Computed properties of Na4Y2ScInS8 (C2/m)

Na4Y2ScInS8 was derived from Na2YScSe4 (P2/m) by replacing 50% of the Sc by In in an ordered pattern, then replacing Se by S.

r2SCAN: meta-GGA DFT (VASP), gave the structure
HSE06: hybrid DFT (VASP), at the r2SCAN geometry
PBEsol: plane-wave DFT (GPAW), relaxed for itself

Computing times, on virtual CPUs of a shared Intel Xeon server
Method | k-points | One run
r2SCAN (VASP) | 4×4×4 | not given
PBEsol (GPAW) | 4×4×4 | 5.3 min on 6 CPUs
mBJ (VASP) | 4×4×4 | not given
r2SCAN-L (VASP) | 4×4×4 | not given
B1WC (VASP) | 2×2×2 | not given
HSE06 (VASP) | 2×2×2 | not given
One run is the wall time to compute the 16-atom cell from scratch, at fixed geometry with those k-points, plus any analysis of its bands, orbitals and charges, which differs between methods. Semilocal runs correct the energies, forces and stresses of HSE06 (VASP) for a coarse k-mesh, and a single run's time leaves them out.

The formation energy's elemental references include the S8 molecule. The HSE06 k-mesh is coarse, which can put its gap about 0.1 eV off.

{"space_group": "C2/m (No. 12)", "abc_angstrom": [13.428, 7.777, 7.977], "angles": [90, 124.03, 90], "sites": [["Na", "2a", 0, 0, 0], ["Na", "2b", 0, 0.5, 0], ["Na", "4e", 0.25, 0.25, 0], ["In", "2c", 0, 0, 0.5], ["Sc", "2d", 0, 0.5, 0.5], ["S", "4i", 0.2394, 0, 0.7297], ["S", "4i", 0.2638, 0, 0.2753], ["S", "8j", 0.0044, 0.2531, 0.2768], ["Y", "4f", 0.25, 0.25, 0.5]]}

Na has 6 S at 2.85 to 2.94 Å; Y has 6 S at 2.72 to 2.73 Å; Sc has 6 S at 2.63 to 2.64 Å.

Property | r2SCAN | HSE06 | PBEsol
Band gap (eV) | 1.68 | 2.21 | 1.14
Formation energy (eV/atom) | −1.847 | n/a | −1.615
Volume per atom (Å³) | 21.57 | n/a | 21.16
Harmonic-mean electron mass (m_e) | 0.323 | 0.305 | 0.277
Harmonic-mean hole mass (m_e) | 0.59 | 0.57 | 0.51

In r2SCAN the gap is direct; the valence edge is mainly S p.

At 0 K, the machine-learned potential MACE-MPA-0 finds no imaginary vibration at the zone centre.